Relaxed structures: MgCdS2

One point defect at a time was put into MgCdS2: Mg-on-Cd antisite (site 1 of 2); Mg interstitial. The perfect cell has 32 atoms. Its lattice was held, and the atoms relaxed.

MgCdS2 (P3m1), relaxed in HSE06 (VASP):
{"group": "P3m1", "cell": {"a": 4.099, "c": 13.234}, "sites": [["Cd", "1a", 0, 0, 0.7457], ["Cd", "1c", "2/3", "1/3", 0.0061], ["Mg", "1a", 0, 0, 0.2537], ["Mg", "1c", "2/3", "1/3", 0.4932], ["S", "1a", 0, 0, 0.4386], ["S", "1a", 0, 0, 0.9388], ["S", "1c", "2/3", "1/3", 0.1992], ["S", "1c", "2/3", "1/3", 0.6786]]}

MgCdS2 (P3m1), relaxed in mBEEF (VASP):
{"group": "P3m1", "cell": {"a": 4.098, "c": 13.283}, "sites": [["Cd", "1a", 0, 0, 0.2548], ["Cd", "1c", "2/3", "1/3", 0.9926], ["Mg", "1a", 0, 0, 0.7454], ["Mg", "1c", "2/3", "1/3", 0.5073], ["S", "1a", 0, 0, 0.0615], ["S", "1a", 0, 0, 0.5617], ["S", "1c", "2/3", "1/3", 0.3229], ["S", "1c", "2/3", "1/3", 0.7998]]}

MgCdS2 (P3m1), relaxed in PBEsol+D3(BJ) (SIESTA):
{"group": "P3m1", "cell": {"a": 4.071, "c": 13.049}, "sites": [["Cd", "1a", 0, 0, 0.2534], ["Cd", "1c", "2/3", "1/3", 0.995], ["Mg", "1a", 0, 0, 0.7485], ["Mg", "1c", "2/3", "1/3", 0.5066], ["S", "1a", 0, 0, 0.0605], ["S", "1a", 0, 0, 0.5611], ["S", "1c", "2/3", "1/3", 0.3189], ["S", "1c", "2/3", "1/3", 0.802]]}

A neutral Mg-on-Cd antisite (site 1 of 2) in MgCdS2 (P3m1), 32-atom cell, relaxed in HSE06 (VASP):
{"group": "P3m1", "cell": {"a": 8.198, "c": 13.234}, "sites": [["Cd", "1c", "2/3", "1/3", 0.2555], ["Cd", "3d", 0.0004, 0.5002, 0.9944], ["Cd", "3d", 0.1662, 0.3325, 0.2519], ["Mg", "1a", 0, 0, 0.5063], ["Mg", "1a", 0, 0, 0.9949], ["Mg", "1c", "2/3", "1/3", 0.7461], ["Mg", "3d", 0.0008, 0.5004, 0.5067], ["Mg", "3d", 0.1658, 0.3315, 0.7479], ["S", "1a", 0, 0, 0.3209], ["S", "1a", 0, 0, 0.808], ["S", "1c", "2/3", "1/3", 0.062], ["S", "1c", "2/3", "1/3", 0.5607], ["S", "3d", 0.0016, 0.5008, 0.3206], ["S", "3d", 0.1622, 0.3243, 0.0582], ["S", "3d", 0.1663, 0.3326, 0.5624], ["S", "3d", 0.5001, 0.0002, 0.801]]}

A neutral Mg-on-Cd antisite (site 1 of 2) in MgCdS2 (P3m1), 32-atom cell, relaxed in PBEsol (VASP):
{"group": "P3m1", "cell": {"a": 8.157, "c": 13.141}, "sites": [["Cd", "1c", "2/3", "1/3", 0.2544], ["Cd", "3d", 0.0006, 0.5003, 0.9951], ["Cd", "3d", 0.1665, 0.3329, 0.2515], ["Mg", "1a", 0, 0, 0.5057], ["Mg", "1a", 0, 0, 0.9959], ["Mg", "1c", "2/3", "1/3", 0.7473], ["Mg", "3d", 0.0007, 0.5003, 0.5063], ["Mg", "3d", 0.1658, 0.3315, 0.7487], ["S", "1a", 0, 0, 0.3191], ["S", "1a", 0, 0, 0.8085], ["S", "1c", "2/3", "1/3", 0.0616], ["S", "1c", "2/3", "1/3", 0.5608], ["S", "3d", 0.0013, 0.5007, 0.3192], ["S", "3d", 0.163, 0.326, 0.0585], ["S", "3d", 0.1663, 0.3326, 0.5622], ["S", "3d", 0.5, 0.0001, 0.8021]]}

A neutral Mg-on-Cd antisite (site 1 of 2) in MgCdS2 (P3m1), 32-atom cell, relaxed in r2SCAN (VASP):
{"group": "P3m1", "cell": {"a": 8.186, "c": 13.241}, "sites": [["Cd", "1c", "2/3", "1/3", 0.2552], ["Cd", "3d", 0.0006, 0.5003, 0.9943], ["Cd", "3d", 0.1662, 0.3325, 0.2516], ["Mg", "1a", 0, 0, 0.5063], ["Mg", "1a", 0, 0, 0.9946], ["Mg", "1c", "2/3", "1/3", 0.7462], ["Mg", "3d", 0.0007, 0.5004, 0.5067], ["Mg", "3d", 0.1657, 0.3315, 0.7477], ["S", "1a", 0, 0, 0.3212], ["S", "1a", 0, 0, 0.8081], ["S", "1c", "2/3", "1/3", 0.0623], ["S", "1c", "2/3", "1/3", 0.5609], ["S", "3d", 0.0017, 0.5009, 0.321], ["S", "3d", 0.1619, 0.3239, 0.0583], ["S", "3d", 0.1663, 0.3326, 0.5624], ["S", "3d", 0.5001, 0.0001, 0.801]]}

A neutral Mg-on-Cd antisite (site 1 of 2) in MgCdS2 (P3m1), 32-atom cell, relaxed in mBEEF (VASP):
{"group": "P3m1", "cell": {"a": 8.195, "c": 13.283}, "sites": [["Cd", "1c", "2/3", "1/3", 0.2559], ["Cd", "3d", 0, 0.5, 0.993], ["Cd", "3d", 0.1663, 0.3325, 0.2516], ["Mg", "1a", 0, 0, 0.5067], ["Mg", "1a", 0, 0, 0.9947], ["Mg", "1c", "2/3", "1/3", 0.7451], ["Mg", "3d", 0.001, 0.5005, 0.5072], ["Mg", "3d", 0.1656, 0.3311, 0.7476], ["S", "1a", 0, 0, 0.3221], ["S", "1a", 0, 0, 0.8085], ["S", "1c", "2/3", "1/3", 0.0624], ["S", "1c", "2/3", "1/3", 0.561], ["S", "3d", 0.0019, 0.5009, 0.322], ["S", "3d", 0.1618, 0.3237, 0.058], ["S", "3d", 0.1662, 0.3324, 0.5631], ["S", "3d", 0.5002, 0.0003, 0.8001]]}

A neutral Mg-on-Cd antisite (site 1 of 2) in MgCdS2 (P3m1), 32-atom cell, relaxed in PBEsol+D3(BJ) (SIESTA):
{"group": "P3m1", "cell": {"a": 8.143, "c": 13.049}, "sites": [["Cd", "1c", "2/3", "1/3", 0.2542], ["Cd", "3d", 0.0008, 0.5004, 0.9956], ["Cd", "3d", 0.1666, 0.3332, 0.2515], ["Mg", "1a", 0, 0, 0.5056], ["Mg", "1a", 0, 0, 0.9966], ["Mg", "1c", "2/3", "1/3", 0.7485], ["Mg", "3d", 0.0006, 0.5003, 0.5066], ["Mg", "3d", 0.1658, 0.3315, 0.7495], ["S", "1a", 0, 0, 0.318], ["S", "1a", 0, 0, 0.8084], ["S", "1c", "2/3", "1/3", 0.061], ["S", "1c", "2/3", "1/3", 0.5607], ["S", "3d", 0.0001, 0.5, 0.8022], ["S", "3d", 0.0012, 0.5006, 0.3184], ["S", "3d", 0.1633, 0.3266, 0.0582], ["S", "3d", 0.1663, 0.3325, 0.5618]]}

A neutral Mg interstitial in MgCdS2 (P3m1), 32-atom cell, relaxed in HSE06 (VASP):
33
Lattice="4.0992 -7.1001 0 -8.1985 0 0 0 0 -13.2343" pbc="T T T"
Cd -2.112 -5.955 -13.207
Cd -4.196 -2.344 -13.204
Cd -0.027 -2.344 -13.204
Cd -2.112 -0.345 -12.106
S -2.112 -5.927 -10.636
S -4.216 -2.362 -10.586
S -0.007 -2.362 -10.586
Mg -2.112 -3.527 -9.98
S 1.988 -5.848 -9.844
Mg -4.228 -0.016 -9.759
Mg 0.005 -0.016 -9.759
Mg 1.988 -3.452 -9.708
S -2.112 -3.513 -7.541
Mg 1.988 -5.898 -7.264
S 1.988 -3.461 -7.268
S -4.226 -0.036 -7.318
S 0.003 -0.036 -7.318
Mg -2.112 -5.837 -6.79
Mg -4.123 -2.39 -6.699
Mg -0.1 -2.39 -6.699
S -2.112 -5.732 -4.399
S -4.117 -2.401 -4.283
S -0.106 -2.401 -4.283
S 1.988 -5.883 -4.018
Cd -8.118 -0.011 -3.651
Cd -4.304 -0.011 -3.651
Cd -6.211 -3.408 -3.384
Cd -2.112 -3.498 -3.241
Mg 1.988 -6.005 -1.432
S -8.14 -0.028 -1.097
S -4.282 -0.028 -1.097
S -2.112 -3.568 -0.75
S 1.988 -3.637 -0.818

A neutral Mg interstitial in MgCdS2 (P3m1), 32-atom cell, relaxed in PBEsol (VASP):
33
Lattice="4.0786 -7.0644 0 -8.1573 0 0 0 0 -13.1415" pbc="T T T"
Cd -2.101 -5.932 -13.111
Cd -4.176 -2.311 -13.12
Cd -0.026 -2.311 -13.12
Cd -2.101 -0.366 -12.033
S -2.101 -5.91 -10.574
S -4.2 -2.352 -10.536
S -0.003 -2.352 -10.536
Mg -2.101 -3.513 -9.955
S 1.978 -5.836 -9.775
Mg -4.202 -0.025 -9.695
Mg 0 -0.025 -9.695
Mg 1.978 -3.448 -9.645
S -2.101 -3.494 -7.516
S -4.209 -0.045 -7.252
S 0.006 -0.045 -7.252
S 1.978 -3.447 -7.206
Mg 1.978 -5.877 -7.119
Mg -2.101 -5.802 -6.749
Mg -4.095 -2.389 -6.643
Mg -0.108 -2.389 -6.643
S -2.101 -5.674 -4.356
S -4.089 -2.39 -4.226
S -0.113 -2.39 -4.226
S 1.978 -5.844 -4.062
Cd -8.075 -0.001 -3.641
Cd -4.284 -0.001 -3.641
Cd -6.18 -3.39 -3.356
Cd -2.101 -3.471 -3.174
Mg 1.978 -5.966 -1.428
S -8.095 -0.022 -1.098
S -4.264 -0.022 -1.098
S 1.978 -3.602 -0.809
S -2.101 -3.548 -0.708

A neutral Mg interstitial in MgCdS2 (P3m1), 32-atom cell, relaxed in r2SCAN (VASP):
33
Lattice="4.0928 -7.0889 0 -8.1855 0 0 0 0 -13.2406" pbc="T T T"
Cd -2.108 -5.967 -13.208
Cd -4.189 -2.321 -13.204
Cd -0.027 -2.321 -13.204
Cd -2.108 -0.328 -12.131
S -2.108 -5.932 -10.639
S -4.206 -2.359 -10.59
S -0.011 -2.359 -10.59
Mg -2.108 -3.533 -9.994
S 1.984 -5.849 -9.847
Mg -4.219 -0.023 -9.754
Mg 0.002 -0.023 -9.754
Mg 1.984 -3.454 -9.722
S -2.108 -3.506 -7.557
S 1.984 -3.449 -7.281
S -4.221 -0.036 -7.31
S 0.004 -0.036 -7.31
Mg 1.984 -5.883 -7.236
Mg -2.108 -5.821 -6.79
Mg -4.114 -2.391 -6.698
Mg -0.103 -2.391 -6.698
S -2.108 -5.691 -4.405
S -4.107 -2.406 -4.284
S -0.11 -2.406 -4.284
S 1.984 -5.861 -4.05
Cd -8.101 -0.007 -3.688
Cd -4.301 -0.007 -3.688
Cd -6.201 -3.39 -3.355
Cd -2.108 -3.479 -3.201
Mg 1.984 -6.007 -1.442
S -8.119 -0.033 -1.129
S -4.283 -0.033 -1.129
S 1.984 -3.646 -0.794
S -2.108 -3.57 -0.72

A neutral Mg interstitial in MgCdS2 (P3m1), 32-atom cell, relaxed in mBEEF (VASP):
33
Lattice="4.0975 -7.0971 0 -8.195 0 0 0 0 -13.2834" pbc="T T T"
Cd -2.111 -5.955 -13.256
Cd -4.162 -2.34 -13.246
Cd -0.06 -2.34 -13.246
Cd -2.111 -0.385 -12.162
S -2.111 -5.927 -10.668
S -4.203 -2.374 -10.599
S -0.019 -2.374 -10.599
Mg -2.111 -3.54 -9.971
S 1.987 -5.844 -9.941
Mg 1.987 -3.448 -9.758
Mg -4.227 -0.026 -9.807
Mg 0.006 -0.026 -9.807
S -2.111 -3.515 -7.54
Mg 1.987 -5.897 -7.418
S -4.218 -0.033 -7.37
S -0.003 -0.033 -7.37
S 1.987 -3.471 -7.324
Mg -2.111 -5.845 -6.81
Mg -4.133 -2.387 -6.725
Mg -0.089 -2.387 -6.725
S -2.111 -5.744 -4.427
S -4.134 -2.389 -4.312
S -0.088 -2.389 -4.312
S 1.987 -5.851 -3.94
Cd -8.127 0 -3.657
Cd -4.29 0 -3.657
Cd -2.111 -3.489 -3.297
Cd -6.208 -3.372 -3.318
Mg 1.987 -5.99 -1.406
S -8.142 -0.022 -1.092
S -4.274 -0.022 -1.092
S -2.111 -3.584 -0.8
S 1.987 -3.63 -0.761

A neutral Mg interstitial in MgCdS2 (P3m1), 32-atom cell, relaxed in PBEsol+D3(BJ) (SIESTA):
33
Lattice="4.0714 -7.0519 0 -8.1428 0 0 0 0 -13.0488" pbc="T T T"
Cd -2.097 -5.972 -13.015
Cd -2.097 -0.323 -11.944
S -2.097 -5.898 -10.486
S -4.209 -2.308 -10.495
S 0.014 -2.308 -10.495
Mg -2.097 -3.474 -9.995
S 1.974 -5.83 -9.652
Mg 1.974 -3.439 -9.593
Mg -4.199 -0.013 -9.582
Mg 0.004 -0.013 -9.582
S -2.097 -3.46 -7.542
S 1.974 -3.425 -7.145
S -4.207 -0.044 -7.128
S 0.012 -0.044 -7.128
Mg 1.974 -5.855 -6.937
Mg -2.097 -5.743 -6.718
Mg -4.071 -2.405 -6.585
Mg -0.124 -2.405 -6.585
S -2.097 -5.571 -4.323
S -4.071 -2.415 -4.166
S -0.124 -2.415 -4.166
S 1.974 -5.834 -4.102
Cd -3.963 -7.051 -3.733
Cd -0.232 -7.051 -3.733
Cd -6.169 -3.392 -3.291
Cd -2.097 -3.426 -3.027
Mg 1.974 -6.058 -1.428
S -8.032 -0.059 -1.181
S -4.305 -0.059 -1.181
S 1.974 -3.694 -0.763
S -2.097 -3.55 -0.577
Cd -4.212 -2.297 -0.021
Cd 0.017 -2.297 -0.021
